Relaxed structures from a DFT study of interstitial C in CdS (F-43m)

They can include metastable forms and reference structures, such as a clean host or a free molecule. Learned potentials proposed many of the starting structures, and made any amorphous part.

A periodic cell (CCd27S27, charge -2), relaxed in HSE06:
55
Lattice="-8.8163 0 8.8163 0 8.8163 8.8163 -8.8163 8.8163 0" pbc="T T T"
Cd -2.958 2.956 0.026
Cd -0.419 0.43 0.454
Cd -0.018 2.944 2.957
Cd -3.28 0.102 3.269
S -7.277 7.342 4.293
S -4.384 4.374 4.377
S -10.298 10.293 4.429
Cd -8.787 3.018 5.781
Cd -5.809 5.921 5.816
Cd -8.767 8.782 5.78
Cd -11.822 11.71 5.932
S -7.232 10.195 7.24
S -10.17 13.076 7.184
S -7.285 4.438 7.295
S -10.238 7.314 7.268
S -4.279 7.344 7.277
S -13.313 10.183 7.305
S -8.599 15.862 8.539
Cd -11.243 14.9 8.601
Cd -11.757 8.787 8.747
Cd -8.724 11.713 8.718
Cd -8.769 5.889 8.774
Cd -5.773 8.776 8.768
Cd -14.575 11.831 8.785
S -12.998 13.287 10.115
S -13.192 7.221 10.156
S -7.257 7.309 10.244
S -10.192 10.194 10.192
S -7.227 13.117 10.175
S -10.244 4.402 10.257
S -4.439 10.306 10.303
S -16.071 10.394 10.306
S -10.653 16.305 10.66
Cd -8.673 14.863 11.33
Cd -14.604 8.765 11.607
Cd -11.634 11.775 11.627
Cd -14.49 14.653 11.636
Cd -11.729 5.906 11.741
Cd -8.751 8.779 11.752
Cd -5.955 11.739 11.799
S -15.939 13.056 13.032
S -10.143 13.284 13.033
S -13.042 10.178 13.068
S -10.135 7.211 13.201
S -7.32 10.203 13.3
S -13.426 16.119 13.417
Cd -11.661 14.668 14.519
Cd -11.568 8.765 14.622
Cd -14.537 11.607 14.559
Cd -17.211 14.572 14.61
Cd -15.164 17.349 15.111
S -13.053 13.084 15.978
S -10.29 10.401 16.104
C -16.144 15.707 16.116
Cd -14.635 14.63 17.24

A periodic cell (CCd27S27), relaxed in HSE06:
55
Lattice="-8.8163 0 8.8163 0 8.8163 8.8163 -8.8163 8.8163 0" pbc="T T T"
Cd -5.938 8.561 2.849
Cd -2.997 5.857 2.948
Cd -0.326 3.241 3.119
S -4.429 4.328 4.391
S -7.424 7.215 4.409
S -10.32 10.237 4.369
Cd -5.877 5.857 5.821
Cd -8.838 8.755 5.838
Cd -5.933 11.641 5.755
Cd -2.958 8.799 5.862
Cd -11.773 11.691 5.863
Cd -0.04 5.941 5.957
S -7.438 4.403 7.218
S -10.336 7.29 7.284
S -4.432 7.3 7.317
S -13.261 10.231 7.319
S -7.391 10.22 7.305
S -10.318 13.179 7.323
Cd -5.69 3.228 8.508
Cd -3.022 11.68 8.728
Cd -5.912 14.606 8.73
Cd -8.863 5.838 8.77
Cd -2.87 5.94 8.783
Cd -11.78 8.75 8.79
Cd -5.928 8.76 8.774
Cd -8.85 11.706 8.781
Cd -17.511 8.962 8.955
S -10.429 4.411 10.186
S -13.21 7.202 10.194
S -7.393 7.275 10.242
S -10.325 10.222 10.242
S -4.464 10.228 10.245
S -7.386 13.168 10.245
S -13.158 13.286 10.243
S -10.259 16.174 10.271
C -16.058 9.78 10.386
S -15.73 11.368 10.741
Cd -5.916 5.84 11.726
Cd -8.86 8.759 11.709
Cd -2.987 8.768 11.698
Cd -11.869 11.644 11.706
Cd -5.922 11.718 11.714
Cd -8.895 14.609 11.724
S -10.317 7.3 13.207
S -13.29 10.127 13.156
S -7.389 10.226 13.174
S -10.381 13.127 13.162
S -13.261 16.127 13.193
S -16.219 13.286 13.295
Cd -8.902 11.68 14.62
Cd -11.805 14.633 14.644
Cd -5.94 8.766 14.653
S -13.291 13.124 16.059
S -10.281 10.215 16.171
S -16.186 16.178 16.199

A periodic cell (CCd27S27, charge +4), relaxed in DD-RSH-CAM:
55
Lattice="-8.8163 0 8.8163 0 8.8163 8.8163 -8.8163 8.8163 0" pbc="T T T"
Cd -0.05 0.044 0.049
Cd -2.678 2.695 0.198
Cd -6.046 6.05 0.164
Cd -2.674 0.21 2.69
Cd -0.176 2.691 2.689
Cd -8.736 5.845 2.913
Cd -5.846 8.735 2.919
Cd -5.852 2.963 2.963
Cd -2.958 5.86 2.97
S -4.391 4.389 4.402
S -7.317 7.306 4.387
S -10.244 10.263 4.438
Cd -8.738 2.913 5.843
Cd -2.954 2.961 5.861
Cd -11.266 5.893 5.88
Cd -5.856 5.859 5.862
Cd -8.748 8.742 5.852
Cd -2.918 8.745 5.853
Cd -5.904 11.259 5.891
Cd -6.05 0.159 6.046
Cd -0.161 6.05 6.043
S -7.313 4.369 7.317
S -4.379 7.309 7.323
S -13.172 10.244 7.311
S -10.251 13.175 7.316
S -10.215 7.404 7.421
S -7.416 10.201 7.424
Cd -5.842 2.906 8.735
Cd -8.745 5.838 8.743
Cd -2.909 5.847 8.742
Cd -5.838 8.751 8.754
Cd -11.755 8.851 8.855
Cd -8.85 11.758 8.853
S -7.424 7.414 10.207
S -13.167 13.158 10.202
S -10.254 4.433 10.274
S -13.173 7.305 10.263
S -16.093 10.264 10.279
S -10.303 10.299 10.3
S -4.425 10.262 10.262
S -7.308 13.172 10.258
S -10.279 16.095 10.288
Cd -5.892 5.892 11.252
Cd -8.855 8.857 11.754
Cd -11.756 11.752 11.751
S -10.259 7.318 13.181
S -13.171 10.202 13.17
S -7.312 10.249 13.174
S -10.204 13.157 13.164
S -15.642 13.528 13.537
S -13.538 15.612 13.525
C -14.261 14.242 14.248
S -13.551 13.53 15.627
S -10.278 10.274 16.102
S -16.231 16.227 16.233

A periodic cell (CCd27S27, charge +3, net moment 1 μB), relaxed in DD-RSH-CAM:
55
Lattice="-8.8163 0 8.8163 0 8.8163 8.8163 -8.8163 8.8163 0" pbc="T T T"
Cd -0.028 0.027 0.028
Cd -5.975 5.975 0.06
Cd -2.705 2.722 0.181
Cd -2.695 0.195 2.708
Cd -0.164 2.72 2.716
Cd -8.74 5.846 2.91
Cd -5.852 8.737 2.914
Cd -5.88 2.967 2.967
Cd -2.965 5.891 2.972
S -4.391 4.388 4.399
S -7.323 7.311 4.394
S -10.253 10.269 4.441
Cd -8.737 2.904 5.848
Cd -2.96 2.965 5.885
Cd -11.348 5.872 5.869
Cd -5.857 5.857 5.863
Cd -2.914 8.745 5.856
Cd -8.754 8.752 5.865
Cd -5.883 11.35 5.875
Cd -5.963 0.047 5.96
Cd -0.062 5.976 5.974
S -7.32 4.374 7.324
S -4.386 7.313 7.329
S -13.189 10.238 7.306
S -10.249 13.187 7.315
S -10.232 7.386 7.401
S -7.394 10.221 7.402
Cd -5.846 2.899 8.735
Cd -2.906 5.848 8.745
Cd -8.751 5.854 8.751
Cd -11.761 8.845 8.847
Cd -5.852 8.758 8.759
Cd -8.843 11.761 8.847
S -7.402 7.395 10.227
S -13.169 13.155 10.198
S -10.263 4.439 10.279
S -13.194 7.306 10.256
S -16.109 10.271 10.286
S -10.296 10.29 10.295
S -4.43 10.269 10.268
S -7.308 13.186 10.255
S -10.281 16.106 10.288
Cd -5.876 5.873 11.339
Cd -8.847 8.85 11.759
Cd -11.758 11.751 11.756
S -10.253 7.314 13.198
S -13.172 10.192 13.173
S -7.307 10.243 13.191
S -10.197 13.154 13.168
S -13.54 15.67 13.533
S -15.693 13.545 13.551
C -14.28 14.272 14.27
S -13.561 13.548 15.683
S -10.284 10.278 16.116
S -16.223 16.223 16.223

A periodic cell (CCd27S27, charge +2), relaxed in DD-RSH-CAM:
55
Lattice="-8.8163 0 8.8163 0 8.8163 8.8163 -8.8163 8.8163 0" pbc="T T T"
Cd -6.126 6.187 0.13
Cd -0.295 2.776 2.662
Cd -2.938 0.151 2.83
Cd -5.954 8.688 2.809
Cd -2.944 5.889 2.944
S -7.38 7.283 4.339
S -4.403 4.411 4.371
S -10.275 10.316 4.415
Cd -11.597 6.136 5.642
Cd -5.88 5.876 5.833
Cd -8.853 8.727 5.797
Cd -5.619 10.695 5.84
Cd -5.859 0.182 5.87
Cd -2.924 3.024 5.864
Cd -2.764 8.587 5.871
Cd -8.763 14.882 6.123
S -7.346 4.395 7.298
S -4.374 7.274 7.33
S -10.194 13.222 7.334
S -10.277 7.335 7.357
S -7.375 10.009 7.392
S -13.167 10.364 7.354
Cd -8.731 11.711 8.739
Cd -8.968 0.208 8.847
Cd -5.867 2.995 8.779
Cd -8.774 5.858 8.764
Cd -11.726 8.873 8.79
Cd -11.706 14.651 8.811
Cd -5.849 8.641 8.892
S -10.38 4.435 10.158
S -13.158 7.333 10.224
S -10.188 10.264 10.234
S -4.461 10.352 10.165
S -7.359 13.246 10.214
S -16.149 10.354 10.297
S -13.174 13.182 10.3
S -10.313 16.212 10.261
S -7.331 7.209 10.354
Cd -8.765 8.816 11.734
Cd -11.698 11.678 11.7
Cd -5.886 11.808 11.708
Cd -8.879 14.666 11.68
Cd -14.422 14.824 11.694
S -12.963 9.849 12.959
S -10.115 7.202 13.176
S -7.355 10.343 13.172
S -10.339 13.22 13.18
S -13.184 16.373 13.188
S -15.537 13.516 13.879
Cd -8.832 11.787 14.644
C -14.349 12.853 14.877
S -13.41 13.649 16.049
S -10.415 10.373 16.076
S -16.205 16.486 16.235
Cd -11.911 11.865 17.475

A periodic cell (CCd27S27, charge +1, net moment 1 μB), relaxed in DD-RSH-CAM:
55
Lattice="-8.8163 0 8.8163 0 8.8163 8.8163 -8.8163 8.8163 0" pbc="T T T"
Cd -3.017 5.891 2.924
Cd -5.877 8.567 2.937
Cd -0.428 3.301 3.254
S -4.434 4.357 4.383
S -7.445 7.263 4.384
S -10.34 10.218 4.389
Cd -5.892 5.89 5.801
Cd -5.923 11.66 5.814
Cd -2.968 2.891 5.851
Cd -0.048 5.923 5.924
Cd -8.848 8.773 5.873
Cd -2.952 8.803 5.866
S -7.419 4.422 7.239
S -10.337 7.29 7.294
S -4.434 7.309 7.312
S -13.246 10.217 7.296
S -7.389 10.232 7.317
S -10.322 13.182 7.315
Cd -5.56 3.3 8.395
Cd -5.901 14.58 8.742
Cd -8.854 5.874 8.779
Cd -2.895 5.924 8.774
Cd -11.757 8.772 8.784
Cd -5.917 8.775 8.778
Cd -8.851 11.717 8.783
Cd -2.99 11.675 8.763
Cd -8.787 17.558 8.85
S -10.397 4.424 10.211
S -13.249 7.262 10.185
S -7.387 7.301 10.247
S -10.317 10.232 10.245
C -16.143 9.709 10.308
S -4.456 10.237 10.252
S -7.384 13.171 10.25
S -13.185 13.259 10.258
S -10.29 16.134 10.301
S -15.831 11.233 10.625
Cd -5.918 5.876 11.72
Cd -8.856 8.774 11.717
Cd -3.011 8.773 11.706
Cd -11.818 11.661 11.712
Cd -5.916 11.722 11.719
Cd -8.889 14.581 11.734
S -10.322 7.309 13.2
S -13.288 10.173 13.162
S -7.382 10.236 13.178
S -10.358 13.12 13.195
S -13.254 16.113 13.198
S -16.197 13.257 13.265
Cd -5.93 8.772 14.625
Cd -8.868 11.675 14.645
Cd -11.798 14.628 14.651
S -13.257 13.119 16.089
S -10.26 10.206 16.189
S -16.153 16.134 16.16

A periodic cell (CCd27S27, net moment 2 μB), relaxed in DD-RSH-CAM:
55
Lattice="-8.8163 0 8.8163 0 8.8163 8.8163 -8.8163 8.8163 0" pbc="T T T"
Cd -0.215 2.729 2.755
Cd -5.817 2.95 2.93
Cd -8.766 5.884 2.932
S -4.348 4.409 4.402
S -7.29 7.346 4.397
S -10.352 10.182 4.421
Cd -8.754 2.945 5.87
Cd -11.633 5.92 5.891
Cd -5.818 5.889 5.865
Cd -14.64 8.812 5.866
Cd -8.715 8.878 5.863
Cd -11.739 11.742 5.888
Cd -0.241 6.086 6.106
S -7.277 4.402 7.335
S -4.366 7.362 7.34
S -7.21 10.341 7.289
S -10.154 7.38 7.354
S -13.19 10.257 7.363
S -10.367 13.208 7.448
Cd -11.699 2.926 8.801
Cd -14.637 5.875 8.824
Cd -8.707 5.9 8.818
Cd -17.553 8.823 8.824
Cd -11.679 8.813 8.807
Cd -5.855 8.836 8.805
Cd -14.637 11.765 8.809
Cd -8.721 11.776 8.751
Cd -2.962 5.917 8.873
S -10.261 4.442 10.23
S -10.156 10.263 10.236
S -7.227 7.306 10.324
S -13.172 7.355 10.275
S -16.106 10.286 10.296
S -4.359 10.288 10.269
S -13.144 13.175 10.275
S -7.291 13.224 10.282
S -10.222 16.169 10.273
Cd -11.711 5.888 11.748
Cd -8.714 8.813 11.738
Cd -11.627 11.735 11.699
Cd -11.766 17.58 11.72
Cd -14.634 8.816 11.762
Cd -14.544 14.646 11.796
S -10.28 7.412 13.193
S -13.1 10.258 13.164
S -7.278 10.287 13.224
C -15.398 13.246 13.236
S -10.219 13.217 13.218
S -13.139 16.167 13.266
S -17.003 12.946 13.53
Cd -11.717 8.852 14.711
Cd -14.415 11.808 14.653
S -10.208 10.277 16.171
S -13.091 13.281 16.206
S -16.111 16.156 16.17

A periodic cell (CCd27S27, charge -1, net moment 1 μB), relaxed in DD-RSH-CAM:
55
Lattice="-8.8163 0 8.8163 0 8.8163 8.8163 -8.8163 8.8163 0" pbc="T T T"
Cd -2.99 2.991 0.003
Cd -0.284 0.465 0.36
Cd -0.032 2.966 2.937
Cd -3.137 0.06 3.116
S -7.299 7.339 4.344
S -4.385 4.395 4.369
S -10.283 10.294 4.404
Cd -8.763 2.968 5.82
Cd -5.814 5.908 5.835
Cd -8.777 8.809 5.815
Cd -2.963 2.926 5.889
S -10.2 13.149 7.24
S -7.29 4.426 7.304
S -10.242 7.319 7.28
S -4.31 7.33 7.314
S -13.253 10.224 7.3
S -7.267 10.238 7.278
S -8.396 15.94 8.313
Cd -11.481 14.762 8.725
Cd -5.77 2.999 8.764
Cd -8.771 5.888 8.775
Cd -11.745 8.79 8.754
Cd -5.803 8.796 8.774
Cd -8.765 11.728 8.756
S -13.23 7.243 10.141
S -10.264 4.413 10.241
S -7.27 7.314 10.243
S -10.205 10.193 10.224
S -13.041 13.236 10.179
S -7.3 13.184 10.226
S -4.429 10.312 10.285
S -16.042 10.418 10.336
S -10.479 16.26 10.504
Cd -14.632 8.749 11.639
Cd -14.539 14.666 11.649
Cd -8.77 14.751 11.596
Cd -11.741 5.909 11.718
Cd -11.667 11.713 11.675
Cd -8.747 8.773 11.762
Cd -5.931 11.749 11.777
S -15.951 13.052 13.036
S -13.067 10.136 13.117
S -10.201 13.216 13.118
S -10.144 7.205 13.208
S -7.302 10.216 13.276
S -13.315 16.131 13.307
Cd -14.559 11.601 14.568
Cd -17.287 14.504 14.589
Cd -11.684 14.678 14.573
Cd -11.581 8.724 14.658
Cd -14.922 17.408 14.961
C -16.03 15.784 15.895
S -13.142 13.138 16.002
S -10.326 10.402 16.115
Cd -14.707 14.611 17.34

A periodic cell (CCd27S27, charge -2), relaxed in DD-RSH-CAM:
55
Lattice="-8.8163 0 8.8163 0 8.8163 8.8163 -8.8163 8.8163 0" pbc="T T T"
Cd -2.961 2.959 0.024
Cd -0.424 0.424 0.458
Cd -0.014 2.947 2.961
Cd -3.286 0.102 3.275
S -7.279 7.341 4.291
S -4.384 4.375 4.378
S -10.299 10.294 4.428
Cd -8.788 3.02 5.78
Cd -5.809 5.921 5.816
Cd -8.768 8.781 5.779
Cd -11.823 11.709 5.93
S -7.232 10.193 7.241
S -10.171 13.074 7.182
S -7.285 4.439 7.295
S -10.238 7.314 7.268
S -4.277 7.343 7.279
S -13.315 10.183 7.304
S -8.599 15.856 8.54
Cd -11.239 14.9 8.602
Cd -11.757 8.787 8.745
Cd -8.723 11.712 8.717
Cd -8.77 5.888 8.775
Cd -5.771 8.775 8.769
Cd -14.574 11.833 8.785
S -12.99 13.292 10.108
S -13.191 7.223 10.157
S -7.256 7.309 10.244
S -10.192 10.195 10.192
S -7.225 13.115 10.176
S -10.244 4.401 10.257
S -4.438 10.307 10.303
S -16.073 10.396 10.304
S -10.66 16.305 10.665
Cd -8.673 14.866 11.323
Cd -14.606 8.765 11.606
Cd -11.633 11.777 11.626
Cd -14.485 14.655 11.633
Cd -11.728 5.902 11.74
Cd -8.749 8.779 11.751
Cd -5.953 11.738 11.8
S -15.934 13.06 13.031
S -10.136 13.289 13.025
S -13.04 10.177 13.066
S -10.136 7.212 13.2
S -7.32 10.204 13.3
S -13.435 16.118 13.426
Cd -11.658 14.67 14.515
Cd -11.567 8.765 14.625
Cd -14.536 11.605 14.559
Cd -17.22 14.569 14.61
Cd -15.166 17.351 15.114
S -13.053 13.088 15.973
S -10.289 10.404 16.106
C -16.146 15.703 16.118
Cd -14.636 14.626 17.25

A periodic cell (CCd27S27), relaxed in DD-RSH-CAM:
55
Lattice="-8.8163 0 8.8163 0 8.8163 8.8163 -8.8163 8.8163 0" pbc="T T T"
Cd -3 5.858 2.947
Cd -5.928 8.56 2.86
Cd -0.319 3.239 3.116
S -4.427 4.327 4.392
S -7.428 7.218 4.406
S -10.318 10.236 4.367
Cd -5.878 5.859 5.818
Cd -8.839 8.756 5.839
Cd -5.937 11.643 5.752
Cd -2.957 8.795 5.862
Cd -11.773 11.686 5.864
Cd -0.04 5.943 5.961
S -7.437 4.405 7.216
S -10.335 7.29 7.285
S -4.433 7.299 7.317
S -13.263 10.23 7.321
S -7.391 10.221 7.305
S -10.319 13.178 7.322
Cd -5.693 3.226 8.515
Cd -3.024 11.682 8.729
Cd -5.911 14.603 8.728
Cd -8.862 5.835 8.771
Cd -2.866 5.943 8.783
Cd -11.778 8.751 8.788
Cd -5.929 8.759 8.774
Cd -8.851 11.706 8.78
Cd -17.519 8.961 8.946
S -10.431 4.412 10.187
S -13.212 7.205 10.19
S -7.393 7.275 10.242
S -10.325 10.223 10.242
S -4.465 10.228 10.246
S -7.386 13.168 10.245
S -13.155 13.292 10.241
S -10.255 16.178 10.274
C -16.058 9.773 10.386
S -15.724 11.357 10.746
Cd -5.917 5.837 11.726
Cd -8.86 8.759 11.708
Cd -2.989 8.768 11.699
Cd -11.871 11.646 11.702
Cd -5.921 11.718 11.715
Cd -8.896 14.606 11.724
S -10.316 7.299 13.206
S -13.286 10.131 13.16
S -7.389 10.226 13.173
S -10.384 13.126 13.162
S -13.261 16.126 13.192
S -16.221 13.293 13.298
Cd -8.9 11.682 14.618
Cd -11.804 14.633 14.644
Cd -5.938 8.766 14.652
S -13.292 13.123 16.056
S -10.285 10.22 16.167
S -16.183 16.182 16.203

A periodic cell (CCd27S27, charge +2), relaxed in HSE06:
55
Lattice="-8.8163 0 8.8163 0 8.8163 8.8163 -8.8163 8.8163 0" pbc="T T T"
Cd -2.832 2.939 0.152
Cd -5.871 5.865 0.182
Cd -8.842 8.96 0.208
Cd -2.64 0.311 2.752
Cd -5.868 2.933 3.024
Cd -8.775 5.868 2.994
S -4.37 4.4 4.416
S -7.295 7.339 4.402
S -10.16 10.376 4.444
Cd -2.947 2.95 5.885
Cd -5.835 5.878 5.873
Cd -8.765 8.776 5.851
Cd -5.644 11.601 6.127
Cd -0.125 6.124 6.18
S -10.359 7.334 7.212
S -13.173 10.11 7.202
S -7.331 4.361 7.274
S -4.337 7.372 7.285
S -7.361 10.281 7.332
S -10.216 13.152 7.33
Cd -5.865 2.769 8.59
Cd -8.895 5.844 8.635
Cd -2.804 5.949 8.68
Cd -5.798 8.86 8.717
Cd -11.741 8.769 8.814
Cd -8.79 11.733 8.87
S -12.957 12.971 9.866
S -7.406 7.387 10.007
S -13.171 7.353 10.349
S -10.232 10.184 10.261
S -4.423 10.274 10.326
S -10.165 4.455 10.362
S -16.078 10.411 10.377
S -7.352 13.166 10.366
S -10.292 16.136 10.36
Cd -5.851 5.628 10.704
Cd -8.746 8.741 11.718
Cd -11.7 11.7 11.679
Cd -11.713 5.888 11.804
Cd -14.652 8.832 11.78
Cd -17.479 11.906 11.86
C -14.871 14.351 12.859
S -10.221 7.351 13.249
S -7.327 10.194 13.224
S -13.183 10.329 13.218
S -10.299 13.174 13.182
S -13.87 15.545 13.514
S -16.052 13.41 13.641
Cd -8.815 11.707 14.646
Cd -11.68 8.883 14.669
Cd -11.693 14.421 14.825
Cd -6.119 8.766 14.877
S -10.254 10.308 16.226
S -13.194 13.184 16.381
S -16.225 16.199 16.486

A periodic cell (CCd27S27, charge +1, atomic moments summing to 0.6 μB), relaxed in r2SCAN:
55
Lattice="-8.8163 0 8.8163 0 8.8163 8.8163 -8.8163 8.8163 0" pbc="T T T"
Cd -0.056 0.052 0.053
Cd -6.19 6.244 0.433
Cd -2.893 0.053 2.886
Cd -8.811 11.744 2.945
Cd -5.825 2.897 3.014
Cd -8.79 5.826 2.97
Cd -2.877 5.793 2.992
Cd -5.866 8.828 3.018
S -7.322 7.293 4.434
S -10.251 10.244 4.432
S -4.372 4.361 4.458
Cd -11.331 6.243 5.562
Cd -8.746 2.895 5.933
Cd -5.84 5.846 5.916
Cd -2.864 8.701 5.902
Cd -14.658 8.809 5.919
Cd -8.741 8.827 5.89
Cd -5.854 11.506 5.896
Cd -11.714 11.713 5.915
Cd -8.749 14.592 5.915
S -7.299 4.361 7.382
S -4.374 7.294 7.382
S -10.174 7.358 7.428
S -13.188 10.238 7.385
S -7.322 10.197 7.449
S -10.256 13.174 7.388
Cd -8.813 11.712 8.844
Cd -2.993 11.698 8.767
Cd -11.723 14.658 8.85
Cd -8.766 5.792 8.877
Cd -5.855 8.702 8.89
Cd -11.716 8.816 8.854
Cd -14.658 11.713 8.858
S -10.32 4.324 10.253
S -16.139 10.244 10.323
S -10.229 10.228 10.341
S -4.426 10.262 10.286
S -7.322 13.148 10.335
S -13.185 13.174 10.316
S -10.253 16.116 10.324
S -7.315 7.239 10.36
S -13.14 7.361 10.401
Cd -8.77 8.749 11.801
Cd -11.726 11.711 11.757
Cd -14.658 14.593 11.822
S -13.118 10.196 13.248
S -13.196 16.201 13.172
S -10.209 7.239 13.259
S -7.319 10.233 13.256
S -16.101 13.094 13.287
S -10.24 13.147 13.251
S -13.565 14.199 15.83
C -13.252 12.664 16.137
S -10.289 10.261 16.15
S -16.218 16.199 16.199
